Orthorhombic Pt2Ni3GeSi3 from first principles

Pt2Ni3GeSi3 was derived from Pd2Ni3GeSi3 (Amm2; itself made from PdNiSi by substitution) by replacing Pd by Pt.

Method
Structure relaxed by r2SCAN in the program VASP. Relaxed separately: PBEsol (VASP) and the machine-learned potential PET-OMat-S.

Computing times, on virtual CPUs of a shared Intel Xeon server
Method | k-points | One run
r2SCAN (VASP) | 8×6×6 | 2.8 min on 6 CPUs
PBEsol (VASP) | 8×6×6 | 2.7 min on 1 CPU
LAK (VASP) | 8×6×6 | 5.2 min on 4 CPUs
PET-OMat-S | n/a | under 1 s on 1 CPU
One run is the wall time to compute the 9-atom cell from scratch, at fixed geometry with those k-points, plus any analysis of its bands, orbitals and charges, which differs between methods.

The properties listed below are for a state with no moment on Ni. Optical values are for the mean permittivity over polarisations, from direct transitions, broadened by 0.1 eV or more, and lack excitons, local fields and phonons. They have a k-mesh of their own (14×10×10), which can leave them a few per cent off. Free electrons have Gaussian fillings of 0.2 eV here, and an assumed damping of 0.1 eV. In tests on known metals, the reflectance of orange or red light was typically 5 points off, but up to 30 in coloured ones such as copper and gold. In tests on known crystals, the index and extinction at 193 nm were typically 0.1 off, and at times 0.6. The density of states is a broadened average over interpolated bands, and can be 20% or more from the value at the Fermi level itself. The k-mesh alone can make changes of about 3% in the density of states, so its trend here is hardly resolved.

Structure
Orthorhombic, Amm2 (No. 38), with a = 3.484 Å, b = 10.795 Å, c = 6.242 Å
Si 4d (0, 0.3229, 0.011), 2b (1/2, 0, 0.975)
Ni 4d (0, 0.1200, 0.137), 2a (0, 0, 0.718)
Ge 2b (1/2, 0, 0.386)
Pt 4e (1/2, 0.2979, 0.313)

Properties
Property | r2SCAN | PBEsol | PET-OMat-S
Formation energy (eV/atom) | −0.357 | −0.457 | −0.397
Volume per atom (Å³) | 13.04 | 12.92 | 13.33
Reflectance at 589 nm (%) | 56.4 | 57.3 | n/a
Refractive index at 589 nm | 3.04 | 3.12 | n/a
Extinction coefficient at 193 nm | 2.29 | 2.43 | n/a
Bulk modulus (GPa) | n/a | n/a | 162
Density of states within 0.4 eV of E_F (states/eV per atom) | 0.36 | 0.37 | n/a

It has no band gap in r2SCAN.

Stability
At 0 K, PET-OMat-S finds no imaginary vibration in a supercell of 18 atoms.